Relaxed structures: Pb2ZrGeO6

Biaxial strain was applied to Pb2ZrGeO6 in the (100) plane. Positive strain is tensile. Indices refer to the conventional cell of the ordered crystal (Amm2). The atoms and the rest of the lattice relaxed, so that the only stress is the imposed one.

Pb2ZrGeO6 (Amm2), relaxed in PBE (our DFT code):
{"group": "Amm2", "cell": {"a": 7.612, "b": 5.987, "c": 6.262}, "sites": [["Ge", "2b", 0.5, 0, 0.4665], ["O", "4c", 0.2729, 0, 0.5635], ["O", "4d", 0, 0.2432, 0.793], ["O", "4e", 0.5, 0.2496, 0.8151], ["Pb", "4c", 0.2637, 0, 0.9513], ["Zr", "2a", 0, 0, 0.5016]]}

Pb2ZrGeO6 (Amm2), relaxed in r2SCAN (our DFT code):
{"group": "Amm2", "cell": {"a": 7.564, "b": 5.917, "c": 6.147}, "sites": [["Ge", "2b", 0.5, 0, 0.4678], ["O", "4c", 0.2743, 0, 0.563], ["O", "4d", 0, 0.2405, 0.7909], ["O", "4e", 0.5, 0.2497, 0.8136], ["Pb", "4c", 0.265, 0, 0.9537], ["Zr", "2a", 0, 0, 0.504]]}

Pb2ZrGeO6 (Amm2), relaxed in revPBE (SIESTA):
{"group": "Amm2", "cell": {"a": 7.753, "b": 5.986, "c": 6.234}, "sites": [["Ge", "2b", 0.5, 0, 0.4694], ["O", "4c", 0.2701, 0, 0.5594], ["O", "4d", 0, 0.2421, 0.7925], ["O", "4e", 0.5, 0.2477, 0.8095], ["Pb", "4c", 0.2633, 0, 0.9589], ["Zr", "2a", 0, 0, 0.504]]}

Pb2ZrGeO6 (Amm2), -1.2% biaxial strain in the (100) plane, relaxed in PBEsol (VASP):
{"group": "Amm2", "cell": {"a": 7.677, "b": 5.79, "c": 5.976}, "sites": [["Ge", "2b", 0.5, 0, 0.4772], ["O", "4c", 0.2716, 0, 0.5559], ["O", "4d", 0, 0.2377, 0.7885], ["O", "4e", 0.5, 0.2459, 0.8061], ["Pb", "4c", 0.2649, 0, 0.9629], ["Zr", "2a", 0, 0, 0.51]]}

Pb2ZrGeO6 (Amm2), -1.2% biaxial strain in the (100) plane, relaxed in PBE (our DFT code):
{"group": "Amm2", "cell": {"a": 7.681, "b": 5.915, "c": 6.187}, "sites": [["Ge", "2b", 0.5, 0, 0.4697], ["O", "4c", 0.2725, 0, 0.5605], ["O", "4d", 0, 0.2417, 0.7912], ["O", "4e", 0.5, 0.2479, 0.813], ["Pb", "4c", 0.2642, 0, 0.9548], ["Zr", "2a", 0, 0, 0.5053]]}

Pb2ZrGeO6 (Amm2), -1.2% biaxial strain in the (100) plane, relaxed in revPBE (SIESTA):
{"group": "Amm2", "cell": {"a": 7.817, "b": 5.916, "c": 6.164}, "sites": [["Ge", "2b", 0.5, 0, 0.4729], ["O", "4c", 0.2697, 0, 0.5565], ["O", "4d", 0, 0.2409, 0.7908], ["O", "4e", 0.5, 0.2463, 0.8073], ["Pb", "4c", 0.2638, 0, 0.9623], ["Zr", "2a", 0, 0, 0.5074]]}

Pb2ZrGeO6 (Amm2), -2.4% biaxial strain in the (100) plane, relaxed in PBEsol (VASP):
{"group": "Amm2", "cell": {"a": 7.748, "b": 5.719, "c": 5.904}, "sites": [["Ge", "2b", 0.5, 0, 0.4829], ["O", "4c", 0.271, 0, 0.5523], ["O", "4d", 0, 0.2366, 0.7879], ["O", "4e", 0.5, 0.2449, 0.8029], ["Pb", "4c", 0.2654, 0, 0.9666], ["Zr", "2a", 0, 0, 0.5114]]}

Pb2ZrGeO6 (Amm2), -2.4% biaxial strain in the (100) plane, relaxed in PBE (our DFT code):
{"group": "Amm2", "cell": {"a": 7.752, "b": 5.843, "c": 6.112}, "sites": [["Ge", "2b", 0.5, 0, 0.4737], ["O", "4c", 0.2721, 0, 0.5575], ["O", "4d", 0, 0.2406, 0.7895], ["O", "4e", 0.5, 0.2464, 0.8107], ["Pb", "4c", 0.2648, 0, 0.9583], ["Zr", "2a", 0, 0, 0.5084]]}

Pb2ZrGeO6 (Amm2), -2.4% biaxial strain in the (100) plane, relaxed in revPBE (SIESTA):
{"group": "Amm2", "cell": {"a": 7.889, "b": 5.844, "c": 6.089}, "sites": [["Ge", "2b", 0.5, 0, 0.4776], ["O", "4c", 0.2693, 0, 0.5534], ["O", "4d", 0, 0.2399, 0.7888], ["O", "4e", 0.5, 0.2448, 0.8051], ["Pb", "4c", 0.2643, 0, 0.966], ["Zr", "2a", 0, 0, 0.5099]]}

Pb2ZrGeO6 (Amm2), -3.6% biaxial strain in the (100) plane, relaxed in PBEsol (VASP):
{"group": "Amm2", "cell": {"a": 7.822, "b": 5.649, "c": 5.831}, "sites": [["Ge", "2b", 0.5, 0, 0.4898], ["O", "4c", 0.2704, 0, 0.5485], ["O", "4d", 0, 0.2354, 0.7878], ["O", "4e", 0.5, 0.244, 0.7992], ["Pb", "4c", 0.2658, 0, 0.9706], ["Zr", "2a", 0, 0, 0.5121]]}

Pb2ZrGeO6 (Amm2), -3.6% biaxial strain in the (100) plane, relaxed in PBE (our DFT code):
{"group": "Amm2", "cell": {"a": 7.827, "b": 5.771, "c": 6.037}, "sites": [["Ge", "2b", 0.5, 0, 0.4785], ["O", "4c", 0.2717, 0, 0.5545], ["O", "4d", 0, 0.2396, 0.7881], ["O", "4e", 0.5, 0.2452, 0.8081], ["Pb", "4c", 0.2653, 0, 0.9618], ["Zr", "2a", 0, 0, 0.5107]]}

Pb2ZrGeO6 (Amm2), -3.6% biaxial strain in the (100) plane, relaxed in r2SCAN (our DFT code):
{"group": "Amm2", "cell": {"a": 7.784, "b": 5.704, "c": 5.927}, "sites": [["Ge", "2b", 0.5, 0, 0.4814], ["O", "4c", 0.273, 0, 0.5538], ["O", "4d", 0, 0.2375, 0.7872], ["O", "4e", 0.5, 0.2456, 0.8062], ["Pb", "4c", 0.2666, 0, 0.9637], ["Zr", "2a", 0, 0, 0.5105]]}

Pb2ZrGeO6 (Amm2), -3.6% biaxial strain in the (100) plane, relaxed in revPBE (SIESTA):
{"group": "Amm2", "cell": {"a": 7.966, "b": 5.772, "c": 6.014}, "sites": [["Ge", "2b", 0.5, 0, 0.4832], ["O", "4c", 0.269, 0, 0.5499], ["O", "4d", 0, 0.2392, 0.7874], ["O", "4e", 0.5, 0.2437, 0.8021], ["Pb", "4c", 0.2651, 0, 0.9699], ["Zr", "2a", 0, 0, 0.512]]}

Pb2ZrGeO6 (Amm2), -3.6% biaxial strain in the (100) plane, other dimensions held, relaxed in PBEsol (VASP):
{"group": "Amm2", "cell": {"a": 7.605, "b": 5.649, "c": 5.831}, "sites": [["Ge", "2b", 0.5, 0, 0.4861], ["O", "4c", 0.2701, 0, 0.5511], ["O", "4d", 0, 0.2354, 0.7867], ["O", "4e", 0.5, 0.2458, 0.7963], ["Pb", "4c", 0.2645, 0, 0.9747], ["Zr", "2a", 0, 0, 0.5103]]}

Pb2ZrGeO6 (Amm2), -3.6% biaxial strain in the (100) plane, other dimensions held, relaxed in PBE (our DFT code):
{"group": "Amm2", "cell": {"a": 7.612, "b": 5.771, "c": 6.037}, "sites": [["Ge", "2b", 0.5, 0, 0.4751], ["O", "4c", 0.2715, 0, 0.5572], ["O", "4d", 0, 0.2397, 0.7872], ["O", "4e", 0.5, 0.2469, 0.8043], ["Pb", "4c", 0.2641, 0, 0.9661], ["Zr", "2a", 0, 0, 0.5093]]}

Pb2ZrGeO6 (Amm2), -3.6% biaxial strain in the (100) plane, other dimensions held, relaxed in revPBE (SIESTA):
{"group": "Amm2", "cell": {"a": 7.75, "b": 5.772, "c": 6.014}, "sites": [["Ge", "2b", 0.5, 0, 0.48], ["O", "4c", 0.269, 0, 0.5523], ["O", "4d", 0, 0.2395, 0.7863], ["O", "4e", 0.5, 0.2457, 0.7985], ["Pb", "4c", 0.2641, 0, 0.9744], ["Zr", "2a", 0, 0, 0.5109]]}
